Relaxed structures: Ni4GeSi3

Biaxial strain was applied to Ni4GeSi3 in the (0001) plane. Positive strain is tensile. Indices refer to the conventional cell of the ordered crystal (R3). On the cubic axes of the simpler crystal in which Si and Ge aren't told apart, (0001) is of the type {111}. The atoms and the rest of the lattice relaxed, so that the only stress is the imposed one.

Ni4GeSi3 (R3), -2% biaxial strain in the (0001) plane, relaxed in PBE (Quantum ESPRESSO):
{"group": "R3", "cell": {"a": 6.305, "c": 8.204}, "sites": [["Ge", "3a", 0, 0, 0.6509], ["Ni", "3a", 0, 0, 0.3454], ["Ni", "9b", 0.0983, 0.6895, 0.5536], ["Si", "9b", 0.0417, 0.2668, 0.1143]]}

Ni4GeSi3 (R3), -3% biaxial strain in the (0001) plane, relaxed in PBE (Quantum ESPRESSO):
{"group": "R3", "cell": {"a": 6.241, "c": 8.321}, "sites": [["Ge", "3a", 0, 0, 0.6508], ["Ni", "3a", 0, 0, 0.3441], ["Ni", "9b", 0.0994, 0.6895, 0.5543], ["Si", "9b", 0.0424, 0.2671, 0.1141]]}

Ni4GeSi3 (R3), -3% biaxial strain in the (0001) plane, other dimensions held, relaxed in PBE (Quantum ESPRESSO):
{"group": "R3", "cell": {"a": 6.241, "c": 8.015}, "sites": [["Ge", "3a", 0, 0, 0.6509], ["Ni", "3a", 0, 0, 0.346], ["Ni", "9b", 0.099, 0.6921, 0.5531], ["Si", "9b", 0.0405, 0.2665, 0.1145]]}
